Relaxed structures: Ir

The crystal structure of Ir was changed from fcc to R-3m or hcp. The composition was held, and the atoms and the lattice relaxed within each structure's symmetry.

Ir (Fm-3m), relaxed in TM (VASP):
{"group": "Fm-3m", "cell": {"a": 3.833}, "sites": [["Ir", "4a", 0, 0, 0]]}

Ir (R-3m), relaxed in LDA (Quantum ESPRESSO):
{"group": "R-3m", "cell": {"a": 2.699, "c": 19.817}, "sites": [["Ir", "3a", 0, 0, 0], ["Ir", "6c", 0, 0, 0.2229]]}

Ir (R-3m), relaxed in TM (VASP):
{"group": "R-3m", "cell": {"a": 2.714, "c": 19.932}, "sites": [["Ir", "3a", 0, 0, 0], ["Ir", "6c", 0, 0, 0.223]]}

Ir (P63/mmc), relaxed in TM (VASP):
{"group": "P6_3/mmc", "cell": {"a": 2.721, "c": 4.411}, "sites": [["Ir", "2c", "1/3", "2/3", 0.25]]}
